Computed properties of Lu4FeZn3 (P4/mmm)

Lu4FeZn3 was built from Sc4FeZn3 (P4/mmm) by replacing Sc by Lu.

The geometry is from PBEsol (our DFT code, 420 eV cutoff) under symmetry constraints. Values from the hybrid HSE06 (our DFT code), the machine-learned potential PET-OMat-S and r2SCAN (our DFT code) follow a separate relaxation.

Computing times, on virtual CPUs of a shared AMD EPYC server
Method | k-points | One run
PBEsol (our DFT code) | 12×12×3 | 1.7 min on 1 CPU
r2SCAN (our DFT code) | 12×12×3 | 71 s on 1 CPU
MS1 (VASP) | 12×12×3 | not given
HSEsol (our DFT code) | 10×10×3 | 2.1 min on 12 CPUs
HSE06 (our DFT code) | 10×10×3 | 2.3 min on 12 CPUs
PET-OMat-S | n/a | under 1 s on 1 CPU
PBEsol+DMFT (w2dynamics) | 10×10×2 | not given
One run is the wall time to compute the 8-atom cell from scratch, at fixed geometry with those k-points, plus any analysis of its bands, orbitals and charges, which differs between methods. DMFT's k-points and times are for primitive cells, which can have fewer atoms, and one run covers its bands and all the iterations of its loop.

The properties listed below are for a state with no moment on Fe. HSE06 tends to make a metal's bands too wide and its moments too large, so a GGA is often nearer to measurement. The density of states is a broadened average over interpolated bands, and can be 20% or more from the value at the Fermi level itself.

The crystal is tetragonal, P4/mmm (No. 123), with a = 3.325 Å, c = 13.881 Å. Its sites are Lu 2g (0, 0, 0.1101), 2g (0, 0, 0.3714); Fe 1c (1/2, 1/2, 0); Zn 1d (1/2, 1/2, 1/2), 2h (1/2, 1/2, 0.2431).

Formation energy (eV/atom): PBEsol gives −0.245, HSE06 gives −0.147, PET-OMat-S gives −0.261, r2SCAN gives −0.225
Volume per atom (Å³): PBEsol gives 19.19, HSE06 gives 20.50, PET-OMat-S gives 20.30, r2SCAN gives 19.73
Bulk modulus (GPa): PBEsol gives 83, PET-OMat-S gives 62, r2SCAN gives 81
Density of states at E_F (states/eV per atom): PBEsol gives 0.74, HSE06 gives 0.53, r2SCAN gives 0.61
Shear modulus (GPa): PBEsol gives 42, PET-OMat-S gives 35, r2SCAN gives 46
Debye temperature from elasticity (K): PBEsol gives 250, PET-OMat-S gives 229, r2SCAN gives 263
Highest phonon at Γ (cm⁻¹): PBEsol gives 182, PET-OMat-S gives 166, r2SCAN gives 188

It has no band gap in PBEsol, and the states at the Fermi level are mainly Lu d and Fe d. It has none in HSEsol or HSE06 either. Dynamical mean-field theory (PBEsol+DMFT in w2dynamics; U = 6.6 eV and J = 0.82 eV on Fe d; no 4f states) describes the paramagnet at 600 K. Such results depend on U and J. The paramagnet is a Fermi liquid. It has a mass enhancement of 1.2 and no large unscreened d moment.

At 0 K, PBEsol finds no imaginary vibration at the zone centre.